Relaxed structures: Hf2S3Se

In strained Hf2S3Se, one Hf atom in 8 (next to 6 S) was replaced by Sc or Nb. All runs used one cell of 24 atoms, in which the atoms and the lattice normal to the strained plane relaxed.

Hf2S3Se (P3m1), under -1.5% of biaxial strain in the (0001) plane, relaxed in PBE+D3(BJ) (VASP):
{"group": "P3m1", "cell": {"a": 3.578, "c": 11.738}, "sites": [["Hf", "1c", "2/3", "1/3", 0.0088], ["Hf", "1c", "2/3", "1/3", 0.4975], ["S", "1a", 0, 0, 0.1314], ["S", "1a", 0, 0, 0.6223], ["S", "1b", "1/3", "2/3", 0.3729], ["Se", "1b", "1/3", "2/3", 0.8672]]}

Sc substituting for Hf (next to 6 S) in Hf2S3Se (P3m1), under -1.5% of biaxial strain in the (0001) plane, 1 in 8, relaxed in PBE+D3(BJ) (VASP):
{"group": "P3m1", "cell": {"a": 7.156, "c": 11.582}, "sites": [["Hf", "1a", 0, 0, 0.009], ["Hf", "3d", 0, 0.5, 0.0089], ["Hf", "3d", 0.0001, 0.5, 0.4978], ["S", "1b", "1/3", "2/3", 0.1325], ["S", "1b", "1/3", "2/3", 0.6254], ["S", "1c", "2/3", "1/3", 0.3708], ["S", "3d", 0.1684, 0.3369, 0.3723], ["S", "3d", 0.3333, 0.1666, 0.1326], ["S", "3d", 0.3371, 0.1686, 0.6241], ["Sc", "1a", 0, 0, 0.4981], ["Se", "1c", "2/3", "1/3", 0.8643], ["Se", "3d", 0.1666, 0.3331, 0.8643]]}

Nb substituting for Hf (next to 6 S) in Hf2S3Se (P3m1), under -1.5% of biaxial strain in the (0001) plane, 1 in 8, spin-polarized, relaxed in PBE+D3(BJ) (VASP):
{"group": "P3m1", "cell": {"a": 7.156, "c": 11.671}, "sites": [["Hf", "1a", 0, 0, 0.0089], ["Hf", "3d", 0, 0.5, 0.0086], ["Hf", "3d", 0.0001, 0.5001, 0.4975], ["Nb", "1a", 0, 0, 0.4981], ["S", "1b", "1/3", "2/3", 0.1321], ["S", "1b", "1/3", "2/3", 0.6231], ["S", "1c", "2/3", "1/3", 0.3723], ["S", "3d", 0.1635, 0.3269, 0.3729], ["S", "3d", 0.3271, 0.1636, 0.6226], ["S", "3d", 0.3335, 0.1667, 0.132], ["Se", "1c", "2/3", "1/3", 0.866], ["Se", "3d", 0.1665, 0.3331, 0.8663]]}
